Monoclinic Zr2MoWO10 from first principles

Zr2MoWO10 was derived from SnMoO5 (Pm; itself made from Ta2O5 by substitution) by replacing Sn by Zr, then replacing 50% of the Mo by W in an ordered pattern.

We optimised the atoms and lattice with plane-wave PBEsol in our DFT code, keeping the symmetry. We then ran the hybrid HSE06 (our DFT code) and RPBE+U (VASP; U = 3.5 eV on Mo d) on the result.

Computing times, on virtual CPUs of a shared Intel Xeon (Granite Rapids) server
Method | k-points | One run
PBEsol (our DFT code) | 5×5×4 | 2.8 min on 1 CPU
RPBE+U (VASP) | 5×5×4 | not given
r2SCAN (our DFT code) | 5×5×4 | 1.9 min on 1 CPU
HSE06 (our DFT code) | 3×3×2 | 3.7 min on 1 CPU
One run is the wall time to compute the 14-atom cell from scratch, at fixed geometry with those k-points, plus any analysis of its bands, orbitals and charges, which differs between methods.

Spin-orbit coupling is left out of the properties listed below, though the crystal holds W.

data_Zr2MoWO10
_symmetry_space_group_name_H-M 'Cm'
_symmetry_Int_Tables_number 8
_cell_length_a 7.814
_cell_length_b 7.542
_cell_length_c 7.126
_cell_angle_alpha 90
_cell_angle_beta 115.1
_cell_angle_gamma 90
loop_
_atom_site_label
_atom_site_fract_x
_atom_site_fract_y
_atom_site_fract_z
O1 0.0507 0.2509 0.7951
O2 0.0315 0.2501 0.2794
O3 0.3142 0 0.8328
O4 0.8161 0 0.8338
O5 0.6694 0 0.0881
O6 0.1708 0 0.0902
O7 0.9471 0 0.5086
O8 0.451 0 0.5117
W1 0.0256 0 0.7832
Mo1 0.5232 0 0.7814
Zr1 0.9581 0 0.2114
Zr2 0.4601 0 0.2097

Zr has 6 O at 1.97 to 2.44 Å; Mo has 6 O at 1.76 to 2.16 Å; W has 6 O at 1.79 to 2.13 Å.

At 0 K, PBEsol finds it unstable, with imaginary vibration at the zone centre (down to 173i cm⁻¹).

Property | Method and value
Band gap (eV) | PBEsol gives 0.77, HSE06 gives 1.89, RPBE+U gives 0.92
Formation energy (eV/atom) | PBEsol gives −2.576
Volume per atom (Å³) | PBEsol gives 13.58
Harmonic-mean hole mass (m_e) | PBEsol gives 1.92

In PBEsol the gap is direct in this ordered cell; the valence edge is mainly O p; the conduction edge is mainly Mo d, W d and O p.